Relaxed structures: SnC2N2Se2

Hydrostatic pressure was applied to SnC2N2Se2. The atoms and the lattice relaxed at each pressure.

SnC2N2Se2 (P-1), at 1 GPa, relaxed in r2SCAN+rVV10 (VASP):
{"group": "P-1", "cell": {"a": 4.845, "b": 5.785, "c": 10.196, "alpha": 99.48, "beta": 97.54, "gamma": 93.76}, "sites": [["C", "2i", 0.1823, 0.4229, 0.8731], ["C", "2i", 0.1917, 0.749, 0.5013], ["N", "2i", 0.0643, 0.773, 0.5922], ["N", "2i", 0.1364, 0.612, 0.8529], ["Se", "2i", 0.2664, 0.1403, 0.904], ["Se", "2i", 0.3983, 0.7216, 0.3692], ["Sn", "2i", 0.1999, 0.1856, 0.2466]]}

SnC2N2Se2 (P-1), at 1 GPa, relaxed in rev-vdW-DF2 (VASP):
{"group": "P-1", "cell": {"a": 4.895, "b": 5.802, "c": 10.092, "alpha": 99.38, "beta": 97.93, "gamma": 93.2}, "sites": [["C", "2i", 0.1856, 0.4246, 0.8748], ["C", "2i", 0.1898, 0.7494, 0.4988], ["N", "2i", 0.0588, 0.7741, 0.5889], ["N", "2i", 0.1414, 0.6152, 0.8557], ["Se", "2i", 0.2647, 0.1365, 0.9042], ["Se", "2i", 0.4022, 0.7216, 0.3666], ["Sn", "2i", 0.2081, 0.1781, 0.2463]]}

SnC2N2Se2 (P-1), at 2 GPa, relaxed in r2SCAN+rVV10 (VASP):
{"group": "P-1", "cell": {"a": 4.726, "b": 5.757, "c": 10.094, "alpha": 99.35, "beta": 97.65, "gamma": 93.76}, "sites": [["C", "2i", 0.1831, 0.4246, 0.8746], ["C", "2i", 0.192, 0.7489, 0.5003], ["N", "2i", 0.0619, 0.7729, 0.5921], ["N", "2i", 0.1392, 0.6155, 0.8547], ["Se", "2i", 0.2651, 0.1395, 0.9049], ["Se", "2i", 0.404, 0.7225, 0.3673], ["Sn", "2i", 0.2118, 0.1847, 0.2463]]}

SnC2N2Se2 (P-1), at 2 GPa, relaxed in rev-vdW-DF2 (VASP):
{"group": "P-1", "cell": {"a": 4.774, "b": 5.774, "c": 9.968, "alpha": 99.2, "beta": 98.12, "gamma": 93.29}, "sites": [["C", "2i", 0.1861, 0.4261, 0.8763], ["C", "2i", 0.1904, 0.7489, 0.4981], ["N", "2i", 0.0563, 0.7735, 0.5891], ["N", "2i", 0.1444, 0.619, 0.8582], ["Se", "2i", 0.2622, 0.1353, 0.9048], ["Se", "2i", 0.4086, 0.7223, 0.365], ["Sn", "2i", 0.2223, 0.1794, 0.2462]]}

SnC2N2Se2 (P-1), at 3 GPa, relaxed in r2SCAN+rVV10 (VASP):
{"group": "P-1", "cell": {"a": 4.638, "b": 5.733, "c": 10.004, "alpha": 99.24, "beta": 97.76, "gamma": 93.76}, "sites": [["C", "2i", 0.1836, 0.4258, 0.8758], ["C", "2i", 0.1919, 0.7487, 0.4994], ["N", "2i", 0.0599, 0.7727, 0.5921], ["N", "2i", 0.1415, 0.6184, 0.8565], ["Se", "2i", 0.2636, 0.1385, 0.9055], ["Se", "2i", 0.408, 0.723, 0.3656], ["Sn", "2i", 0.2214, 0.1843, 0.246]]}

SnC2N2Se2 (P-1), at 3 GPa, relaxed in rev-vdW-DF2 (VASP):
{"group": "P-1", "cell": {"a": 4.67, "b": 5.749, "c": 9.896, "alpha": 99.09, "beta": 98.15, "gamma": 93.35}, "sites": [["C", "2i", 0.187, 0.4272, 0.8775], ["C", "2i", 0.191, 0.7485, 0.4975], ["N", "2i", 0.0554, 0.7729, 0.5897], ["N", "2i", 0.1479, 0.6219, 0.8599], ["Se", "2i", 0.2599, 0.1342, 0.9054], ["Se", "2i", 0.4128, 0.7231, 0.3632], ["Sn", "2i", 0.2335, 0.1805, 0.246]]}
